Relaxed structures: SrCaAg2As2

One point defect at a time was put into SrCaAg2As2: Ag-on-As antisite; As-on-Ag antisite; As interstitial. The perfect cell has 24 atoms. Its lattice was held, and the atoms relaxed.

SrCaAg2As2 (P-3m1), relaxed in r2SCAN+D4:
{"group": "P-3m1", "cell": {"a": 4.488, "c": 7.997}, "sites": [["Ag", "2d", "1/3", "2/3", 0.7291], ["As", "2d", "1/3", "2/3", 0.259], ["Ca", "1b", 0, 0, 0.5], ["Sr", "1a", 0, 0, 0]]}

A neutral Ag-on-As antisite in SrCaAg2As2 (P-3m1), 24-atom cell, relaxed in r2SCAN:
{"group": "P3m1", "cell": {"a": 8.999, "c": 8.063}, "sites": [["Ag", "1a", 0, 0, 0.2874], ["Ag", "1a", 0, 0, 0.7194], ["Ag", "1c", "2/3", "1/3", 0.7412], ["Ag", "3d", 0.001, 0.5005, 0.2677], ["Ag", "3d", 0.1703, 0.3406, 0.7275], ["As", "1c", "2/3", "1/3", 0.2546], ["As", "3d", 0.1658, 0.3315, 0.2613], ["As", "3d", 0.5005, 0.0011, 0.7421], ["Ca", "1b", "1/3", "2/3", 0.496], ["Ca", "3d", 0.3454, 0.1727, 0.5029], ["Sr", "1b", "1/3", "2/3", 0.9995], ["Sr", "3d", 0.3323, 0.1662, 0.9992]]}

A neutral Ag-on-As antisite in SrCaAg2As2 (P-3m1), 24-atom cell, relaxed in PBEsol:
{"group": "P3m1", "cell": {"a": 8.912, "c": 7.951}, "sites": [["Ag", "1a", 0, 0, 0.253], ["Ag", "1b", "1/3", "2/3", 0.2914], ["Ag", "1b", "1/3", "2/3", 0.7012], ["Ag", "3d", 0.3341, 0.1671, 0.7354], ["Ag", "3d", 0.5045, 0.0091, 0.2772], ["As", "1a", 0, 0, 0.7492], ["As", "3d", 0.0021, 0.5011, 0.735], ["As", "3d", 0.3318, 0.1659, 0.254], ["Ca", "1c", "2/3", "1/3", 0.5063], ["Ca", "3d", 0.1585, 0.3171, 0.4967], ["Sr", "1c", "2/3", "1/3", 0.0015], ["Sr", "3d", 0.1695, 0.3391, 0.0009]]}

A neutral Ag-on-As antisite in SrCaAg2As2 (P-3m1), 24-atom cell, relaxed in r2SCAN+D4:
{"group": "P3m1", "cell": {"a": 8.976, "c": 7.997}, "sites": [["Ag", "1a", 0, 0, 0.2581], ["Ag", "1b", "1/3", "2/3", 0.282], ["Ag", "1b", "1/3", "2/3", 0.7105], ["Ag", "3d", 0.3344, 0.1672, 0.7324], ["Ag", "3d", 0.5037, 0.0073, 0.2731], ["As", "1a", 0, 0, 0.7459], ["As", "3d", 0.0019, 0.501, 0.7387], ["As", "3d", 0.3322, 0.1661, 0.2576], ["Ca", "1c", "2/3", "1/3", 0.504], ["Ca", "3d", 0.1604, 0.3207, 0.4971], ["Sr", "1c", "2/3", "1/3", 0.0005], ["Sr", "3d", 0.1675, 0.335, 0.0008]]}

A neutral As-on-Ag antisite in SrCaAg2As2 (P-3m1), 24-atom cell, relaxed in r2SCAN:
{"group": "P3m1", "cell": {"a": 8.999, "c": 8.063}, "sites": [["Ag", "1c", "2/3", "1/3", 0.7178], ["Ag", "3d", 0.1668, 0.3336, 0.7347], ["Ag", "3d", 0.5031, 0.0061, 0.2792], ["As", "1a", 0, 0, 0.2546], ["As", "1a", 0, 0, 0.7456], ["As", "1c", "2/3", "1/3", 0.2505], ["As", "3d", 0.1739, 0.3477, 0.2578], ["As", "3d", 0.5006, 0.0013, 0.738], ["Ca", "1b", "1/3", "2/3", 0.5081], ["Ca", "3d", 0.3127, 0.1564, 0.5009], ["Sr", "1b", "1/3", "2/3", 0.9958], ["Sr", "3d", 0.3305, 0.1653, 0.9985]]}

A neutral As-on-Ag antisite in SrCaAg2As2 (P-3m1), 24-atom cell, relaxed in PBEsol:
{"group": "P3m1", "cell": {"a": 8.912, "c": 7.951}, "sites": [["Ag", "1b", "1/3", "2/3", 0.2727], ["Ag", "3d", 0.1702, 0.3404, 0.708], ["Ag", "3d", 0.3328, 0.1664, 0.2586], ["As", "1b", "1/3", "2/3", 0.7608], ["As", "1c", "2/3", "1/3", 0.2495], ["As", "1c", "2/3", "1/3", 0.7459], ["As", "3d", 0.1675, 0.3349, 0.2775], ["As", "3d", 0.3193, 0.1596, 0.7497], ["Ca", "1a", 0, 0, 0.4938], ["Ca", "3d", 0.512, 0.024, 0.4988], ["Sr", "1a", 0, 0, 0.0029], ["Sr", "3d", 0.5006, 0.0012, 0.9989]]}

A neutral As-on-Ag antisite in SrCaAg2As2 (P-3m1), 24-atom cell, relaxed in r2SCAN+D4:
{"group": "P3m1", "cell": {"a": 8.976, "c": 7.997}, "sites": [["Ag", "1a", 0, 0, 0.2834], ["Ag", "3d", 0.3273, 0.1636, 0.7187], ["Ag", "3d", 0.5001, 0.0002, 0.2645], ["As", "1a", 0, 0, 0.7499], ["As", "1b", "1/3", "2/3", 0.2538], ["As", "1b", "1/3", "2/3", 0.7458], ["As", "3d", 0.332, 0.166, 0.2634], ["As", "3d", 0.507, 0.0141, 0.7432], ["Ca", "1c", "2/3", "1/3", 0.4919], ["Ca", "3d", 0.1773, 0.3547, 0.4992], ["Sr", "1c", "2/3", "1/3", 0.004], ["Sr", "3d", 0.1677, 0.3354, 0.0013]]}

A neutral As interstitial in SrCaAg2As2 (P-3m1), 24-atom cell, relaxed in r2SCAN:
25
Lattice="0 0 8.0626 8.999 0 0 -4.4995 7.7933 0" pbc="T T T"
As 2.212 1.321 0.733
As 6.722 1.322 2.033
Ag 0.072 2.556 1.991
Ag 4.374 2.559 2.023
As -0.034 5.208 2.033
As 4.476 5.209 2.043
Ag -2.279 6.623 2.023
Ag 2.221 6.511 2.111
As 2.235 1.307 3.214
Ca 6.729 3.908 3.873
Ca 2.208 4.035 4.006
Ca 0.088 7.743 4.012
Ca 4.359 7.76 4.006
Ag 6.717 1.37 5.789
Ag -0.078 5.188 5.789
Ag 4.516 5.186 5.763
As 2.219 6.512 5.815
As -0.064 2.635 5.94
As 4.498 2.633 5.946
As -2.281 6.478 5.946
Ag 2.216 1.318 5.962
Sr 2.227 4.117 7.912
Sr 0.137 7.714 7.92
Sr 4.297 7.703 7.912
Sr 6.715 3.916 8.034

A neutral As interstitial in SrCaAg2As2 (P-3m1), 24-atom cell, relaxed in PBEsol:
25
Lattice="0 0 7.9508 8.9121 0 0 -4.4561 7.7181 0" pbc="T T T"
As 2.195 1.305 0.687
As 6.657 1.319 2.014
Ag 0.094 2.519 1.958
Ag 4.309 2.521 1.982
As -0.042 5.153 2.014
As 4.441 5.154 2.029
Ag -2.257 6.585 1.982
Ag 2.2 6.448 2.092
As 2.211 1.296 3.197
Ca 6.664 3.87 3.81
Ca 2.186 3.999 3.947
Ca 4.314 7.684 3.947
Ca 0.087 7.668 3.951
Ag 6.651 1.358 5.697
Ag -0.078 5.138 5.697
Ag 4.473 5.136 5.671
As 2.198 6.449 5.723
Ag 2.194 1.306 5.886
As -0.06 2.607 5.873
As 4.449 2.605 5.877
As -2.259 6.422 5.877
Sr 2.205 4.09 7.807
Sr 0.15 7.631 7.813
Sr 4.245 7.623 7.807
Sr 6.65 3.879 7.928

A neutral As interstitial in SrCaAg2As2 (P-3m1), 24-atom cell, relaxed in r2SCAN+D4:
25
Lattice="0 0 7.9973 8.9759 0 0 -4.4879 7.7734 0" pbc="T T T"
As 2.207 1.317 0.713
As 6.704 1.32 2.019
Ag 0.071 2.55 1.977
Ag 4.362 2.552 2.004
As -0.035 5.194 2.019
As 4.466 5.195 2.028
Ag -2.273 6.606 2.004
Ag 2.216 6.494 2.104
As 2.229 1.304 3.189
Ca 6.711 3.899 3.842
Ca 2.203 4.021 3.975
Ca 0.084 7.725 3.98
Ca 4.351 7.742 3.975
Ag 6.7 1.365 5.737
Ag -0.076 5.175 5.737
Ag 4.503 5.173 5.712
As 2.214 6.495 5.764
Ag 2.211 1.315 5.915
As -0.064 2.628 5.892
As 4.487 2.627 5.899
As -2.275 6.461 5.899
Sr 2.221 4.111 7.851
Sr 0.142 7.692 7.858
Sr 4.282 7.682 7.851
Sr 6.698 3.906 7.967
